Crystal record: GdNi2GaSi2 (Cmcm)

The starting structure is that of EuNi2Ga3 (Cmcm), with Eu replaced by Gd, and the Ga on one of its sites replaced by Si.

VASP relaxed the atoms and the lattice in PBE+U, with PBE PAW potentials (Si, Ni_pv, Ga_d, Gd), a 520 eV cutoff, Gaussian smearing of 0.1 eV, U = 6 eV on Gd f and 5×5×5 k-points along the computed cell's own vectors. The spins are collinear and spin–orbit coupling is left out, so no moment has an orbital part. An atom's moment is the part within a sphere round it, so the atoms' moments needn't add up to the cell's. In a test, a search of spin orders like the one below ended with antiparallel spins for three in four known antiferromagnets, and with parallel ones for seven in eight ferromagnets.

Computing times, on virtual CPUs of a shared Intel Xeon server
Method | k-points | Work | Runs | Total CPU time
PBE+U (VASP) | 5×5×5 | 1 cell of 12 atoms, relaxed | 5 | 2.8 h
A total includes any relaxation, mostly from another method's geometry, and further runs for band edges, spin states, other properties or references, whose cells and meshes can differ.

The PBE+U formation energy is against the pure elements, each relaxed by the same method, and has no fitted corrections. In a test on known compounds, such values lay typically 0.05 eV per atom from measured enthalpies, and over 0.18 in one case of ten. It doesn't show whether the crystal is stable against other compounds.

The crystal is orthorhombic, Cmcm (No. 63), with a = 9.839 Å, b = 7.472 Å, c = 5.014 Å. These and the sites are of the conventional cell, and the computed one has 12 atoms.

Element | Site | Position | Spin moment in PBE+U (μB)
Si | 8g | 0.1936, 0.2788, 1/4 | −0.02
Ni | 8e | 0.2108, 0, 0 | −0.03
Ga | 4c | 0, 0.0699, 1/4 | −0.01
Gd | 4c | 0, 0.6609, 1/4 | 6.97

Property | Method and value
Net spin moment of the 12-atom cell | PBE+U gives 14.44 μB
Formation energy | PBE+U gives −0.574 eV/atom
Volume | PBE+U gives 15.36 Å³ per atom

In PBE+U the state given has parallel spins, and no gap or one of under 0.1 eV. Its spins started with sizes of 1.5 μB on Ni and 7 μB on Gd. The crystal was first relaxed from a start with the spin of Gd opposed to those of the 3d metals, and two other patterns of signs were then tried at that geometry. The first state is the one given. The nearest other had antiparallel spins that cancel, and lay 17 meV per atom of Gd above it. An order that wasn't tried may lie lower. The relaxation kept the symmetry of the atoms and their starting spins. Any distortions of under 0.02 Å were then averaged out.